Crystal record: CoCu2In (P4mm)

CoCu2In was derived from CoCu2Al (P4mm; itself made from Cu by substitution) by replacing Al by In.

Structure relaxed by PBEsol in the program VASP. Relaxed separately: the machine-learned potential PET-OMat-S.

Computing times, on virtual CPUs of a shared server
Method | k-points | One run
PBEsol (VASP) | 13×13×7 | 4.1 min on 1 CPU
PET-OMat-S | n/a | under 1 s on 1 CPU
One run is the wall time to compute the 4-atom cell from scratch, at fixed geometry with those k-points, plus any analysis of its bands, orbitals and charges, which differs between methods.

A machine-learned potential finds that this structure, once disturbed, distorts and gains at least 8 meV per atom. The density of states is a broadened average over interpolated bands, and can be 20% or more from the value at the Fermi level itself. The Fermi velocity is from interpolated bands, which at times puts it 10 to 20% too low. Bulk CoCu2In was computed with parallel spins. At its relaxed geometry under PBEsol, the lower of two antiparallel starts ends within 15 meV per magnetic atom, so the true order is left open.

The crystal is tetragonal (P4mm). Its primitive cell in JSON:
{"lattice_angstrom": [[3.0297, 0.0, 0.0], [0.0, 3.0297, 0.0], [0.0, 0.0, 5.743]], "species": ["In", "Co", "Cu", "Cu"], "fractional": [[0.5, 0.5, 0.2391], [0.0, 0.0, 0.9758], [0.5, 0.5, 0.75], [0.0, 0.0, 0.535]]}

At 0 K, PET-OMat-S finds it unstable, with imaginary vibration in a supercell of 16 atoms (down to 46i cm⁻¹). In PBEsol it is unstable against its elements.

Property | Method and value
Formation energy (eV/atom) | PBEsol gives 0.150, PET-OMat-S gives 0.159
Spin moment per atom (μB) | PBEsol gives 0.14
Volume per atom (Å³) | PBEsol gives 13.18, PET-OMat-S gives 13.77
Bulk modulus (GPa) | PET-OMat-S gives 121
Density of states at E_F (states/eV per atom) | PBEsol gives 0.71
Mean Fermi velocity (10⁵ m/s) | PBEsol gives 3.3

It has no band gap in PBEsol, and the states at the Fermi level are mainly Co d.